Relaxed structures: YSc3O6

In YSc3O6, every Y atom was replaced by La or Lu. Each began in the structure of YSc3O6, and the atoms and the lattice relaxed within its symmetry.

YSc3O6 (R-3), relaxed in r2SCAN (our DFT code):
{"group": "R-3", "cell": {"a": 5.544, "c": 14.817}, "sites": [["O", "18f", 0.0038, 0.7095, 0.4067], ["Sc", "3b", 0, 0, 0.5], ["Sc", "6c", 0, 0, 0.3015], ["Y", "3a", 0, 0, 0]]}

LaSc3O6 (R-3), relaxed in LDA (our DFT code):
{"group": "R-3", "cell": {"a": 5.617, "c": 14.671}, "sites": [["La", "3a", 0, 0, 0], ["O", "18f", 0.0239, 0.2972, 0.4076], ["Sc", "3b", 0, 0, 0.5], ["Sc", "6c", 0, 0, 0.3024]]}

LuSc3O6 (R-3), relaxed in LDA (our DFT code):
{"group": "R-3", "cell": {"a": 5.42, "c": 14.551}, "sites": [["Lu", "3a", 0, 0, 0], ["O", "18f", 0.0035, 0.7078, 0.5936], ["Sc", "3b", 0, 0, 0.5], ["Sc", "6c", 0, 0, 0.3007]]}

LaSc3O6 (R-3), held on the lattice of YSc3O6, relaxed in r2SCAN (our DFT code):
{"group": "R-3", "cell": {"a": 5.544, "c": 14.818}, "sites": [["La", "3a", 0, 0, 0], ["O", "18f", 0.0249, 0.2998, 0.4091], ["Sc", "3b", 0, 0, 0.5], ["Sc", "6c", 0, 0, 0.3022]]}

LaSc3O6 (R-3), held on the lattice of YSc3O6, relaxed in PBEsol (VASP):
{"group": "R-3", "cell": {"a": 5.524, "c": 14.761}, "sites": [["La", "3a", 0, 0, 0], ["O", "18f", 0.0226, 0.2989, 0.4089], ["Sc", "3b", 0, 0, 0.5], ["Sc", "6c", 0, 0, 0.302]]}

LaSc3O6 (R-3), held on the lattice of YSc3O6, relaxed in LDA (our DFT code):
{"group": "R-3", "cell": {"a": 5.473, "c": 14.568}, "sites": [["La", "3a", 0, 0, 0], ["O", "18f", 0.0241, 0.7251, 0.409], ["Sc", "3b", 0, 0, 0.5], ["Sc", "6c", 0, 0, 0.3019]]}
